Relaxed structures: Sc2TeSe

The Se and Te atoms of Sc2TeSe were arranged in different patterns on the sites that they share. All patterns used one cell of 16 atoms with 8 of these sites, and the atoms and the lattice relaxed.

Sc2TeSe (R3m), R3m order with 40% unlike pairs, relaxed in r2SCAN (VASP):
{"group": "R3m", "cell": {"a": 3.903, "c": 20.703}, "sites": [["Sc", "3a", 0, 0, 0], ["Sc", "3a", 0, 0, 0.1877], ["Se", "3a", 0, 0, 0.5965], ["Te", "3a", 0, 0, 0.4257]]}

Sc2TeSe (R3m), R3m order with 40% unlike pairs, relaxed in PBEsol (VASP):
{"group": "R3m", "cell": {"a": 3.844, "c": 20.484}, "sites": [["Sc", "3a", 0, 0, 0.1881], ["Sc", "3a", 0, 0, 0.9999], ["Se", "3a", 0, 0, 0.5958], ["Te", "3a", 0, 0, 0.4261]]}

Sc2TeSe (P1), relaxed in PBEsol (VASP):
16
Lattice="7.7191 0.027 0.0168 3.8362 -6.6603 -0.0014 -3.8666 2.2011 -6.8823" pbc="T T T"
Se -0.021 -2.253 -5.464
Te 3.837 -2.253 -5.528
Te 1.924 1.143 -5.35
Se -1.937 1.117 -5.313
Sc -0.111 -0.145 -3.784
Sc 1.813 -3.304 -3.744
Sc 5.874 -3.142 -3.685
Sc 3.975 -0.043 -3.724
Te 5.756 -5.552 -1.964
Se 3.828 -2.222 -1.98
Se 7.729 -2.174 -1.855
Te 9.64 -5.527 -1.813
Sc 5.638 -3.262 -0.19
Sc 3.724 -0.204 -0.152
Sc 2.031 -3.141 -0.13
Sc 0.128 -0.056 -0.083

Sc2TeSe (R3m), R3m order with 55% unlike pairs, relaxed in r2SCAN (VASP):
{"group": "R3m", "cell": {"a": 7.832, "c": 20.713}, "sites": [["Sc", "3a", 0, 0, 0.0012], ["Sc", "3a", 0, 0, 0.8117], ["Sc", "9b", 0.0037, 0.5019, 0.8165], ["Sc", "9b", 0.1838, 0.3676, 0.3287], ["Se", "3a", 0, 0, 0.5713], ["Se", "9b", 0.168, 0.3361, 0.7388], ["Te", "3a", 0, 0, 0.3974], ["Te", "9b", 0.0046, 0.5023, 0.5756]]}

Sc2TeSe (R3m), R3m order with 55% unlike pairs, relaxed in PBEsol (VASP):
{"group": "R3m", "cell": {"a": 7.716, "c": 20.468}, "sites": [["Sc", "3a", 0, 0, 0.312], ["Sc", "3a", 0, 0, 0.5016], ["Sc", "9b", 0.001, 0.5005, 0.3163], ["Sc", "9b", 0.1851, 0.3703, 0.8287], ["Se", "3a", 0, 0, 0.0696], ["Se", "9b", 0.1681, 0.3363, 0.2399], ["Te", "3a", 0, 0, 0.8958], ["Te", "9b", 0.0044, 0.5022, 0.0756]]}

Sc2TeSe (Cm), relaxed in PBEsol (VASP):
{"group": "Cm", "cell": {"a": 13.329, "b": 7.676, "c": 8.249, "beta": 122.53}, "sites": [["Sc", "2a", 0.023, 0.5, 0.0342], ["Sc", "2a", 0.0249, 0, 0.0404], ["Sc", "2a", 0.1658, 0.5, 0.5285], ["Sc", "2a", 0.1856, 0, 0.5279], ["Sc", "4b", 0.2484, 0.2535, 0.0284], ["Sc", "4b", 0.4288, 0.224, 0.5353], ["Se", "2a", 0.0968, 0.5, 0.7859], ["Se", "2a", 0.4205, 0, 0.2647], ["Se", "4b", 0.1787, 0.2523, 0.2843], ["Te", "2a", 0.0905, 0, 0.7699], ["Te", "2a", 0.4262, 0.5, 0.2809], ["Te", "4b", 0.3474, 0.254, 0.7951]]}
